Computed properties of Ni2AgSn (Amm2)

The starting structure is that of Ni3Sn (P6_3/mmc), with 1/3 of the Ni replaced by Ag in one ordered arrangement.

We optimised the atoms and lattice with plane-wave r2SCAN in VASP, keeping the symmetry. We then ran the hybrid HSE06 (VASP) on the result. For comparison we relaxed it with PBEsol (VASP) and the machine-learned potential SevenNet-0.

Computing times, on virtual CPUs of a shared Intel Xeon server
Method | k-points | One run
r2SCAN (VASP) | 8×7×7 | 3.4 min on 8 CPUs
PBEsol (VASP) | 8×7×7 | 2.6 min on 2 CPUs
SCAN (VASP) | 8×7×7 | 6.1 min on 6 CPUs
HSE06 (VASP) | 8×6×6 | 45 min on 16 CPUs
SevenNet-0 | n/a | under 1 s on 1 CPU
One run is the wall time to compute the 8-atom cell from scratch, at fixed geometry with those k-points, plus any analysis of its bands, orbitals and charges, which differs between methods. HSE06 (VASP) takes its exact exchange from every second k-point along each axis.

The properties listed below are for a state with no moment on Ni. Optical values are for the mean permittivity over polarisations, from direct transitions, broadened by 0.1 eV or more, and lack excitons, local fields and phonons. They have a k-mesh of their own (12×10×10), which can leave them a few per cent off. Free electrons have Gaussian fillings of 0.2 eV here, and an assumed damping of 0.1 eV. In tests on known metals, the reflectance of orange or red light was typically 5 points off, but up to 30 in coloured ones such as copper and gold. In tests on known crystals, the index and extinction at 193 nm were typically 0.1 off, and at times 0.6. HSE06 tends to make a metal's bands too wide and its moments too large, so a GGA is often nearer to measurement. The density of states is a broadened average over interpolated bands, and can be 20% or more from the value at the Fermi level itself.

Property | Method and value
Formation energy (eV/atom) | r2SCAN gives 0.069, PBEsol gives −0.033, SevenNet-0 gives −0.012
Volume per atom (Å³) | r2SCAN gives 14.58, PBEsol gives 14.29, SevenNet-0 gives 15.25
Reflectance at 589 nm (%) | r2SCAN gives 50.1, PBEsol gives 49.2
Refractive index at 589 nm | r2SCAN gives 2.23, PBEsol gives 2.34
Extinction coefficient at 193 nm | r2SCAN gives 1.99, PBEsol gives 2.05
Density of states at E_F (states/eV per atom) | r2SCAN gives 0.63, HSE06 gives 0.34, PBEsol gives 0.65

It has no band gap in r2SCAN, and the states at the Fermi level are mainly Ni d. It has none in HSE06 either.

At 0 K, SevenNet-0 finds almost no stiffness against one strain. In r2SCAN it is unstable against its elements.

{"space_group": "Amm2 (No. 38)", "abc_angstrom": [4.369, 5.432, 9.83], "angles": [90, 90, 90], "sites": [["Ni", "2b", 0.5, 0, 0.1656], ["Ni", "4d", 0, 0.2482, 0.0849], ["Ni", "2a", 0, 0, 0.8254], ["Ag", "4e", 0.5, 0.257, 0.4272], ["Sn", "2b", 0.5, 0, 0.6713], ["Sn", "2a", 0, 0, 0.3135]]}